C23H11F5Se2S2 (P-1)

C23H11F5Se2S2 was built from C23H11F5O2S2 (P-1) by replacing O by Se.

Method
Our DFT code relaxed the cell in rVV10, with our DFT code's soft PAW datasets, plane waves to 420 eV, Gaussian smearing of 0.02 eV. A copy was also relaxed with the hybrid HSE06+D3(BJ) (our DFT code).

Computing times, on virtual CPUs of a shared AMD EPYC server
Method | k-points | One run
rVV10 (our DFT code) | 3×2×2 | 67 s on 4 CPUs
r2SCAN+D3(BJ) (our DFT code) | 3×2×2 | 96 s on 4 CPUs
HSE06+D3(BJ) (our DFT code) | 2×2×2 | 1.8 min on 6 CPUs
HSE06+D3(BJ) (VASP) | 2×2×2 | not given
One run is the wall time to compute the 86-atom cell from scratch, at fixed geometry with those k-points, plus any analysis of its bands, orbitals and charges, which differs between methods. Semilocal runs correct the energies, forces and stresses of HSE06+D3(BJ) (our DFT code) and HSE06+D3(BJ) (VASP) for a coarse k-mesh, and a single run's time leaves them out.

An atom moved by 1.6 Å as the cell relaxed, so its bonds may not be those that it was built with. The formation energy's elemental references include diamond-cubic C and the S8 molecule. HSE06+D3(BJ) (our DFT code): In tests on layered crystals, this functional made a layer's own lattice about 1% too small, and put the layers about 3% too close. The HSE06+D3(BJ) k-mesh is coarse, which can put its gap about 0.05 eV off.

Structure
The crystal is triclinic (P-1). Its primitive cell in extended XYZ format, in Å:
86
Lattice="8.507 -0.0836 0.1149 -0.3352 10.3002 0.2748 -1.8677 -4.728 11.2866" pbc="T T T"
H -0.11 5.209 4.81
H 6.414 0.279 6.866
H 3.006 0.968 1.535
H 3.298 4.521 10.141
H -0.117 5.844 1.394
H 6.422 -0.355 10.283
H 1.289 5.254 0.455
H 5.015 0.235 11.221
H 2.288 6.669 2.142
H 4.016 -1.18 9.534
H 1.22 6.054 3.424
H 5.084 -0.566 8.253
H 3.184 9.283 0.953
H 3.12 -3.795 10.723
H 2.632 2.683 11.285
H 3.672 2.805 0.391
H 5.794 5.9 1.49
H 0.51 -0.412 10.187
H 5.758 6.269 3.955
H 0.546 -0.781 7.721
H 4.487 8.147 4.924
H 1.817 -2.658 6.752
C 0.066 4.075 6.666
C 6.238 1.414 5.011
C 0.272 4.327 5.308
C 6.032 1.162 6.368
C 1.027 3.328 4.683
C 5.277 2.16 6.993
C 1.389 2.281 5.54
C 4.915 3.208 6.136
C 2.112 1.298 4.777
C 4.192 4.191 6.9
C 2.18 1.721 3.439
C 4.124 3.768 8.237
C 2.85 0.815 2.6
C 3.454 4.674 9.076
C 3.323 -0.301 3.285
C 2.981 5.789 8.391
C 1.588 3.097 3.31
C 4.716 2.392 8.366
C 0.805 5.254 1.438
C 5.499 0.234 10.238
C 1.74 5.791 2.501
C 4.564 -0.302 9.175
C -0.616 4.936 7.62
C 6.92 0.552 4.056
C -0.443 4.85 9.021
C 6.747 0.638 2.655
C -1.05 5.724 9.921
C 7.354 -0.235 1.755
C 6.959 -3.644 9.296
C -0.655 9.133 2.38
C 6.436 6.79 8.198
C -0.132 -1.301 3.479
C 7.046 5.907 7.318
C -0.742 -0.418 4.359
C 3.747 8.877 3.015
C 2.557 -3.389 8.662
C 3.772 8.648 1.615
C 2.532 -3.16 10.061
C 4.508 7.593 1.074
C 1.796 -2.105 10.602
C 5.231 6.733 1.911
C 1.073 -1.244 9.765
C 5.206 6.937 3.297
C 1.098 -1.449 8.38
C 4.478 7.998 3.843
C 1.826 -2.509 7.833
Se 0.265 3.352 1.821
Se 6.039 2.137 9.855
Se 3.09 4.418 2.941
Se 3.214 1.07 8.735
F 0.397 3.921 9.55
F 5.907 1.568 2.126
F -0.795 5.611 11.244
F 7.099 -0.123 0.432
F 6.37 -2.783 10.15
F -0.066 8.272 1.526
F 6.014 -2.496 7.439
F 0.29 7.985 4.237
F 6.8 6.121 5.997
F -0.496 -0.633 5.68
S 0.82 2.546 7.142
S 5.484 2.943 4.534
S 2.923 -0.205 5.007
S 3.381 5.694 6.67

Stability
At 0 K, rVV10 finds no imaginary vibration at the zone centre.

Properties
Band gap (eV): rVV10 gives 1.47, HSE06+D3(BJ) gives 2.33
Formation energy (eV/atom): rVV10 gives −0.202, HSE06+D3(BJ) gives −0.149
Volume per atom (Å³): rVV10 gives 11.65, HSE06+D3(BJ) gives 11.90
Bulk modulus (GPa): rVV10 gives 13, HSE06+D3(BJ) gives 9

In rVV10 the gap is nearly direct; the valence edge is mainly C p; the conduction edge is mainly C p. The machine-learned potential SevenNet-0+D3(BJ) has no result, as it relaxes the crystal to another structure.